Tetragonal Nb4Cr2IrRh from first principles

Nb4Cr2IrRh was modelled from Ti2CrRh (P4/mmm) by replacing Ti by Nb, then making a 1 + 1 superlattice of Rh and Ir (001) planes.

How was it computed?
We optimised the atoms and lattice with plane-wave r2SCAN in VASP, keeping the symmetry. We then ran r2SCAN-L (VASP) on the result. For comparison we relaxed it with PBEsol (VASP) and the machine-learned potential MACE-MPA-0.

Computing times, on virtual CPUs of a shared Intel Xeon server
Method | k-points | One run
r2SCAN (VASP) | 12×12×3 | not given
r2SCAN (GPAW) | 12×12×3 | 3.1 min on 8 CPUs
PBEsol (VASP) | 12×12×3 | not given
r2SCAN-L (VASP) | 12×12×3 | not given
LAK (VASP) | 12×12×3 | not given
MACE-MPA-0 | n/a | under 1 s on 1 CPU
One run is the wall time to compute the 8-atom cell from scratch, at fixed geometry with those k-points, plus any analysis of its bands, orbitals and charges, which differs between methods.

The properties listed below are for a state with no moment on Cr. r2SCAN-L is an orbital-free form of r2SCAN, which takes the density's Laplacian in place of the kinetic energy density. The density of states is a broadened average over interpolated bands, and can be 20% or more from the value at the Fermi level itself.

Where are the atoms?
{"space_group": "P4/mmm (No. 123)", "abc_angstrom": [3.114, 3.114, 12.638], "angles": [90, 90, 90], "sites": [["Nb", "2g", 0, 0, 0.1342], ["Nb", "2g", 0, 0, 0.3673], ["Cr", "2h", 0.5, 0.5, 0.2507], ["Ir", "1c", 0.5, 0.5, 0], ["Rh", "1d", 0.5, 0.5, 0.5]]}

What does the calculation predict?
Property | Method and value
Formation energy (eV/atom) | r2SCAN gives −0.185, PBEsol gives −0.198, MACE-MPA-0 gives −0.199
Volume per atom (Å³) | r2SCAN gives 15.32, PBEsol gives 15.00, MACE-MPA-0 gives 15.56
Bulk modulus (GPa) | MACE-MPA-0 gives 228
Density of states within 0.4 eV of E_F (states/eV per atom) | r2SCAN gives 0.71, PBEsol gives 0.76, r2SCAN-L gives 0.77

It has no band gap in r2SCAN.

What is known of its stability?
At 0 K, MACE-MPA-0 finds no imaginary vibration in a supercell of 32 atoms.